Relaxed structures: B5P2AsSb2

In B5P2AsSb2, a fraction x of the Sb atoms was replaced by Bi. Every composition used one cell of 10 atoms with 2 of these sites, and the atoms and the lattice relaxed.

B5P2AsSb2 (C2), relaxed in optB86b-vdW (VASP):
{"group": "C2", "cell": {"a": 10.892, "b": 4.88, "c": 7.698, "beta": 134.93}, "sites": [["As", "2b", 0, 0.9457, 0.5], ["B", "2a", 0, 0.2605, 0], ["B", "4c", 0.0755, 0.6864, 0.7755], ["B", "4c", 0.197, 0.1837, 0.5744], ["P", "4c", 0.1064, 0.4508, 0.3077], ["Sb", "4c", 0.1983, 0.951, 0.1042]]}

B5P2AsBiSb (P1), relaxed in r2SCAN (our DFT code):
10
Lattice="5.4696 -2.4534 -0.0084 5.4698 2.4539 -0.0078 -5.4778 0.0005 5.4897" pbc="T T T"
Bi 9.336 0.243 0.557
B 7.481 -0.966 1.23
P 5.993 0.236 1.683
B 4.485 -0.861 2.367
As 2.725 0.273 2.746
B 0.988 -0.904 3.153
P -0.516 0.247 3.79
B -2.079 -0.871 4.209
Sb -3.883 0.237 4.909
B 0.04 1.145 5.468

B5P2AsBiSb (P1), relaxed in PBEsol (our DFT code):
10
Lattice="5.4433 -2.4422 -0.0088 5.4435 2.4426 -0.0082 -5.4519 0.0004 5.4645" pbc="T T T"
Bi 9.293 0.242 0.555
B 7.444 -0.961 1.225
P 5.963 0.237 1.677
B 4.463 -0.854 2.36
As 2.711 0.268 2.734
B 0.983 -0.897 3.133
P -0.513 0.246 3.771
B -2.067 -0.867 4.189
Sb -3.868 0.237 4.884
B 0.039 1.133 5.443

B5P2AsBiSb (P1), relaxed in optB86b-vdW (VASP):
10
Lattice="5.4858 -2.4609 -0.0086 5.4862 2.4616 -0.0081 -5.4944 0.0002 5.5047" pbc="T T T"
Bi 9.367 0.244 0.558
B 7.495 -0.966 1.237
P 6.008 0.238 1.689
B 4.505 -0.86 2.382
As 2.733 0.271 2.755
B 0.984 -0.906 3.154
P -0.515 0.248 3.798
B -2.08 -0.865 4.215
Sb -3.899 0.238 4.921
B 0.043 1.132 5.482

B5P2AsBi2 (C2), relaxed in PBEsol (our DFT code):
{"group": "C2", "cell": {"a": 10.965, "b": 4.925, "c": 7.749, "beta": 134.74}, "sites": [["As", "2b", 0, 0.9447, 0.5], ["B", "2a", 0, 0.2773, 0], ["B", "4c", 0.0674, 0.6869, 0.7647], ["B", "4c", 0.1932, 0.1753, 0.5658], ["Bi", "4c", 0.1984, 0.951, 0.1059], ["P", "4c", 0.1084, 0.4507, 0.3105]]}

B5P2AsBi2 (C2), relaxed in optB86b-vdW (VASP):
{"group": "C2", "cell": {"a": 11.053, "b": 4.965, "c": 7.809, "beta": 134.74}, "sites": [["As", "2b", 0, 0.9445, 0.5], ["B", "2a", 0, 0.2801, 0], ["B", "4c", 0.0663, 0.6857, 0.7635], ["B", "4c", 0.1935, 0.1751, 0.5649], ["Bi", "4c", 0.1981, 0.9511, 0.1056], ["P", "4c", 0.1086, 0.4508, 0.3106]]}
